Relaxed structures: Mg2OS

One point defect at a time was put into Mg2OS: Mg interstitial; S interstitial; H interstitial. The perfect cell has 32 atoms. Its lattice was held, and the atoms relaxed.

Mg2OS (Pmmn), relaxed in r2SCAN:
{"group": "Pmmn", "origin": 2, "cell": {"a": 3.526, "b": 3.994, "c": 7.872}, "sites": [["Mg", "2a", 0.25, 0.25, 0.8404], ["Mg", "2b", 0.25, 0.75, 0.5581], ["O", "2a", 0.25, 0.25, 0.5815], ["S", "2a", 0.25, 0.25, 0.1638]]}

A neutral Mg interstitial in Mg2OS (Pmmn), 32-atom cell, spin-polarized, relaxed in r2SCAN:
33
Lattice="0 -7.9878 0 7.0515 -3.9939 0 0 3.9939 7.8717" pbc="T T T"
Mg 0.69 -7.982 0.718
Mg 3.186 -3.989 1.053
S 5.263 -9.768 1.239
Mg 3.582 -7.982 1.244
S 5.263 -6.197 1.239
S 1.812 -5.94 1.237
Mg 0.017 -3.989 1.231
S 1.812 -2.037 1.237
Mg 5.578 -3.989 2.109
O 3.772 -3.989 3.143
O 3.579 -7.982 3.287
O 0.085 -3.989 3.258
Mg 3.641 -5.997 3.428
Mg 3.641 -1.98 3.428
Mg 0.082 -5.975 3.48
O 6.998 -3.989 3.475
Mg 0.082 -2.002 3.48
Mg 5.358 -7.982 4.314
Mg 1.866 -3.989 4.32
Mg 1.837 0.005 4.325
O 1.877 -5.981 4.473
O 1.877 -1.996 4.473
O 5.351 -6 4.581
O 5.351 -1.977 4.581
Mg 5.384 -3.989 4.76
S 0.126 -3.989 6.31
S 3.556 -3.989 6.504
Mg 1.879 -1.958 6.5
S 3.593 0.005 6.495
Mg 1.879 1.969 6.5
Mg 5.384 -6.106 6.638
Mg 5.384 -1.871 6.638
S 0.104 0.005 6.573

A neutral Mg interstitial in Mg2OS (Pmmn), 32-atom cell, spin-polarized, relaxed in PBEsol:
33
Lattice="0 -8.0082 0 7.0347 -4.0041 0 0 4.0041 7.8428" pbc="T T T"
Mg 0.635 -8.003 0.709
Mg 3.18 -3.999 1.035
S 5.241 -9.799 1.234
Mg 3.56 -8.003 1.232
S 5.241 -6.207 1.234
S 1.804 -5.965 1.239
Mg 0 -3.999 1.216
S 1.804 -2.032 1.239
Mg 5.556 -3.999 2.127
O 3.753 -3.999 3.13
O 0.089 -3.999 3.229
O 3.567 -8.003 3.271
Mg 3.632 -6.014 3.411
Mg 3.632 -1.984 3.411
Mg 0.088 -5.993 3.458
O 6.987 -3.999 3.483
Mg 0.088 -2.004 3.458
Mg 5.348 -8.003 4.29
Mg 1.872 -3.999 4.296
Mg 1.834 0.005 4.324
O 1.877 -5.996 4.459
O 1.877 -2.001 4.459
O 5.341 -6.014 4.564
O 5.341 -1.984 4.564
Mg 5.374 -3.999 4.768
S 0.136 -3.999 6.253
S 3.546 -3.999 6.491
Mg 1.884 -1.972 6.485
S 3.595 0.005 6.459
Mg 1.884 1.983 6.485
Mg 5.385 -6.137 6.619
Mg 5.385 -1.861 6.619
S 0.118 0.005 6.561

A neutral S interstitial in Mg2OS (Pmmn), 32-atom cell, relaxed in r2SCAN:
33
Lattice="0 -7.9878 0 7.0515 -3.9939 0 0 3.9939 7.8717" pbc="T T T"
S 1.759 -6.95 0.583
Mg 3.682 -8.217 1.222
Mg 6.888 -4.223 1.222
S 5.385 -10.051 1.263
Mg 6.959 -7.872 1.279
S 5.185 -6.057 1.263
Mg 3.611 -3.878 1.279
S 1.759 -2.073 1.288
S 1.759 -5.354 1.769
O 3.541 -8.017 3.256
O 6.985 -7.968 3.339
O 3.585 -3.974 3.339
O 7.029 -4.023 3.256
Mg 7.011 -9.985 3.513
Mg 3.559 -5.991 3.513
Mg 7.037 -6.019 3.523
Mg 3.533 -2.025 3.523
Mg 1.759 0.003 4.233
Mg 5.28 -8.024 4.427
Mg 1.759 -4.04 4.432
Mg 5.29 -4.03 4.427
O 1.759 -2.004 4.515
O 1.759 -6.051 4.609
O 5.307 -6.034 4.56
O 5.263 -2.04 4.56
Mg 1.759 -1.812 6.432
S 6.942 -8.175 6.467
S 3.628 -4.181 6.467
Mg 5.336 -6.061 6.581
S 7.047 -4.048 6.592
Mg 5.234 -2.067 6.581
S 3.523 -0.054 6.592
Mg 1.759 1.924 6.613

A neutral S interstitial in Mg2OS (Pmmn), 32-atom cell, relaxed in PBEsol:
33
Lattice="0 -8.0082 0 7.0347 -4.0041 0 0 4.0041 7.8428" pbc="T T T"
S 1.755 -6.987 0.579
Mg 3.685 -8.24 1.212
Mg 6.86 -4.236 1.212
S 5.38 -10.077 1.263
Mg 6.942 -7.891 1.262
S 5.165 -6.073 1.263
Mg 3.603 -3.887 1.262
S 1.755 -2.077 1.29
S 1.755 -5.368 1.756
O 3.536 -8.038 3.242
O 7.009 -4.034 3.242
O 6.972 -7.99 3.322
O 3.573 -3.986 3.322
Mg 6.995 -10.012 3.496
Mg 3.55 -6.008 3.496
Mg 7.02 -6.035 3.502
Mg 3.524 -2.031 3.502
Mg 1.755 0.003 4.224
Mg 5.266 -8.045 4.416
Mg 1.755 -4.049 4.418
Mg 5.279 -4.041 4.416
O 5.295 -6.049 4.546
O 1.755 -2.009 4.499
O 5.249 -2.045 4.546
O 1.755 -6.065 4.594
S 6.928 -8.193 6.448
S 3.617 -4.189 6.448
Mg 1.755 -1.813 6.419
Mg 5.327 -6.076 6.566
S 7.028 -4.052 6.564
Mg 5.218 -2.072 6.566
S 3.517 -0.048 6.564
Mg 1.755 1.935 6.6

A neutral H interstitial in Mg2OS (Pmmn), 32-atom cell, relaxed in r2SCAN:
33
Lattice="0 -7.9878 0 7.0515 -3.9939 0 0 3.9939 7.8717" pbc="T T T"
Mg 6.819 -3.994 1.048
S 5.249 -9.99 1.316
Mg 3.439 -7.988 1.278
Mg 7.042 -7.988 1.269
S 1.708 -5.987 1.318
S 5.249 -5.986 1.316
Mg 3.421 -3.994 1.278
S 1.708 -2.002 1.318
H 1.007 0.002 2.649
O 0.191 0 3.246
O 3.499 -7.988 3.33
O 7.029 -7.988 3.318
O 3.481 -3.994 3.329
Mg 7.045 -9.962 3.521
Mg 3.491 -5.992 3.457
Mg 7.045 -6.014 3.521
Mg 3.491 -1.996 3.457
Mg 5.262 -7.988 4.399
Mg 1.746 -3.994 4.42
O 1.753 -5.991 4.614
O 5.273 -5.964 4.569
Mg 5.104 -3.994 4.555
O 1.753 -1.997 4.614
O 5.273 -2.023 4.569
Mg 1.885 0 4.649
S 7.009 -7.988 6.504
Mg 5.256 -5.997 6.634
S 3.493 -3.994 6.613
S 7.019 -3.994 6.56
Mg 5.256 -1.991 6.634
S 3.522 0 6.6
Mg 1.729 -2.034 6.665
Mg 1.729 2.034 6.665

A neutral H interstitial in Mg2OS (Pmmn), 32-atom cell, relaxed in PBEsol:
33
Lattice="0 -8.0082 0 7.0347 -4.0041 0 0 4.0041 7.8428" pbc="T T T"
Mg 6.787 -4.004 1.047
S 5.233 -10.009 1.318
Mg 3.451 -8.008 1.266
Mg 7.014 -8.008 1.256
S 1.7 -6.013 1.318
S 5.233 -6.007 1.318
Mg 3.407 -4.004 1.269
S 1.7 -1.995 1.318
H 1.06 0.002 2.624
O 0.215 0 3.202
O 3.484 -8.008 3.318
O 7.012 -8.008 3.302
O 3.468 -4.004 3.311
Mg 3.478 -6.008 3.444
Mg 3.478 -2 3.444
Mg 7.029 -9.99 3.5
Mg 7.029 -6.026 3.5
Mg 5.25 -8.008 4.385
Mg 1.738 -4.004 4.41
Mg 5.091 -4.004 4.542
O 1.746 -6.007 4.603
O 5.261 -5.978 4.552
O 1.746 -2.002 4.603
O 5.26 -2.03 4.552
Mg 1.875 0 4.647
S 6.988 -8.008 6.476
S 7 -4.004 6.53
Mg 5.243 -6.012 6.617
S 3.483 -4.004 6.588
Mg 5.243 -1.996 6.617
S 3.516 0 6.584
Mg 1.721 -2.044 6.65
Mg 1.721 2.044 6.65
